Relaxed structures: BaPt2Zn2

In BaPt2Zn2 at 3 GPa, every Zn atom was replaced by Cd or In. Each began in the structure of BaPt2Zn2, and the atoms and the lattice relaxed at 3 GPa within its symmetry.

BaPt2Zn2 (I4/mmm), at 3 GPa, relaxed in SG4 (VASP):
{"group": "I4/mmm", "cell": {"a": 4.246, "c": 10.928}, "sites": [["Ba", "2a", 0, 0, 0], ["Pt", "4e", 0, 0, 0.3793], ["Zn", "4d", 0, 0.5, 0.25]]}

BaPt2Zn2 (I4/mmm), at 3 GPa, relaxed in HISS (our DFT code):
{"group": "I4/mmm", "cell": {"a": 4.311, "c": 11.001}, "sites": [["Ba", "2a", 0, 0, 0], ["Pt", "4e", 0, 0, 0.3772], ["Zn", "4d", 0, 0.5, 0.25]]}

BaPt2Zn2 (I4/mmm), at 3 GPa, relaxed in LDA (SIESTA):
{"group": "I4/mmm", "cell": {"a": 4.214, "c": 10.778}, "sites": [["Ba", "2a", 0, 0, 0], ["Pt", "4e", 0, 0, 0.3782], ["Zn", "4d", 0, 0.5, 0.25]]}

BaPt2Cd2 (I4/mmm), at 3 GPa, relaxed in r2SCAN (our DFT code):
{"group": "I4/mmm", "cell": {"a": 4.365, "c": 12.048}, "sites": [["Ba", "2a", 0, 0, 0], ["Cd", "4d", 0, 0.5, 0.25], ["Pt", "4e", 0, 0, 0.3922]]}

BaPt2Cd2 (I4/mmm), at 3 GPa, relaxed in PBEsol (our DFT code):
{"group": "I4/mmm", "cell": {"a": 4.301, "c": 12.024}, "sites": [["Ba", "2a", 0, 0, 0], ["Cd", "4d", 0, 0.5, 0.25], ["Pt", "4e", 0, 0, 0.393]]}

BaPt2Cd2 (I4/mmm), at 3 GPa, relaxed in SG4 (VASP):
{"group": "I4/mmm", "cell": {"a": 4.293, "c": 12.08}, "sites": [["Ba", "2a", 0, 0, 0], ["Cd", "4d", 0, 0.5, 0.25], ["Pt", "4e", 0, 0, 0.3939]]}

BaPt2Cd2 (I4/mmm), at 3 GPa, relaxed in HSE06 (our DFT code):
{"group": "I4/mmm", "cell": {"a": 4.362, "c": 12.13}, "sites": [["Ba", "2a", 0, 0, 0], ["Cd", "4d", 0, 0.5, 0.25], ["Pt", "4e", 0, 0, 0.3925]]}

BaPt2In2 (I4/mmm), at 3 GPa, relaxed in r2SCAN (our DFT code):
{"group": "I4/mmm", "cell": {"a": 4.498, "c": 11.609}, "sites": [["Ba", "2a", 0, 0, 0], ["In", "4d", 0, 0.5, 0.25], ["Pt", "4e", 0, 0, 0.3849]]}

BaPt2In2 (I4/mmm), at 3 GPa, relaxed in PBEsol (our DFT code):
{"group": "I4/mmm", "cell": {"a": 4.448, "c": 11.558}, "sites": [["Ba", "2a", 0, 0, 0], ["In", "4d", 0, 0.5, 0.25], ["Pt", "4e", 0, 0, 0.3863]]}

BaPt2In2 (I4/mmm), at 3 GPa, relaxed in SG4 (VASP):
{"group": "I4/mmm", "cell": {"a": 4.44, "c": 11.567}, "sites": [["Ba", "2a", 0, 0, 0], ["In", "4d", 0, 0.5, 0.25], ["Pt", "4e", 0, 0, 0.3867]]}

BaPt2In2 (I4/mmm), at 3 GPa, relaxed in r2SCAN+SOC (our DFT code):
{"group": "I4/mmm", "cell": {"a": 4.499, "c": 11.566}, "sites": [["Ba", "2a", 0, 0, 0], ["In", "4d", 0, 0.5, 0.25], ["Pt", "4e", 0, 0, 0.3853]]}

BaPt2In2 (I4/mmm), at 3 GPa, relaxed in HSE06 (our DFT code):
{"group": "I4/mmm", "cell": {"a": 4.501, "c": 11.627}, "sites": [["Ba", "2a", 0, 0, 0], ["In", "4d", 0, 0.5, 0.25], ["Pt", "4e", 0, 0, 0.384]]}

BaPt2In2 (I4/mmm), at 3 GPa, relaxed in HISS (our DFT code):
{"group": "I4/mmm", "cell": {"a": 4.494, "c": 11.603}, "sites": [["Ba", "2a", 0, 0, 0], ["In", "4d", 0, 0.5, 0.25], ["Pt", "4e", 0, 0, 0.3832]]}

BaPt2In2 (I4/mmm), at 3 GPa, relaxed in LDA (SIESTA):
{"group": "I4/mmm", "cell": {"a": 4.407, "c": 11.572}, "sites": [["Ba", "2a", 0, 0, 0], ["In", "4d", 0, 0.5, 0.25], ["Pt", "4e", 0, 0, 0.3882]]}
